Computed properties of Ag4AsH (R-3m)

This crystal was built from Na4AsF (R-3m; itself made from Na2O by substitution) by replacing Na by Ag, then replacing F by H.

The geometry is from PBEsol (VASP, 520 eV cutoff) under symmetry constraints. Values from the machine-learned potential PET-MAD-S 1.6 follow a separate relaxation.

Computing times, on virtual CPUs of a shared server
Method | k-points | One run
PBEsol (VASP) | 9×9×9 | 92 s on 6 CPUs
MS2 (VASP) | 9×9×9 | 16 min on 2 CPUs
PET-MAD-S 1.6 | n/a | under 1 s on 1 CPU
One run is the wall time to compute the 6-atom cell from scratch, at fixed geometry with those k-points, plus any analysis of its bands, orbitals and charges, which differs between methods.

A machine-learned potential finds that this structure, once disturbed, distorts and gains at least 101 meV per atom. The density of states is a broadened average over interpolated bands, and can be 20% or more from the value at the Fermi level itself.

Property | PBEsol | PET-MAD-S 1.6
Formation energy (eV/atom) | 0.261 | 0.270
Volume per atom (Å³) | 15.29 | 15.88
Density of states at E_F (states/eV per atom) | 0.34 | n/a

It has no band gap in PBEsol, and the states at the Fermi level are mainly Ag d and As p.

At 0 K, PET-MAD-S 1.6 finds it unstable, with imaginary vibration at the zone centre (down to 522i cm⁻¹). In PBEsol it is unstable against its elements.

The crystal is trigonal (R-3m). Its primitive cell in POSCAR format:
Ag4AsH
1.0
-4.6379 0 0
2.3189 -4.0165 0
2.3189 1.3388 4.9239
H Ag As
1 4 1
Direct
0 0 0
0.6193 0.3097 0.929
0.2361 0.118 0.3541
0.7639 0.882 0.6459
0.3807 0.6903 0.071
0 0.5 0.5